Relaxed structures: Nb2VRe

In Nb2VRe, every V atom was replaced by Ti, Zr or Ta. Each began in the structure of Nb2VRe, and the atoms and the lattice relaxed within its symmetry.

Nb2TaRe (P2/m), held on the lattice of Nb2VRe, relaxed in PBEsol:
{"group": "P2/m", "cell": {"a": 2.755, "b": 4.424, "c": 5.178, "beta": 100.63}, "sites": [["Nb", "2m", 0.2472, 0, 0.2543], ["Re", "1f", 0, 0.5, 0.5], ["Ta", "1e", 0.5, 0.5, 0]]}
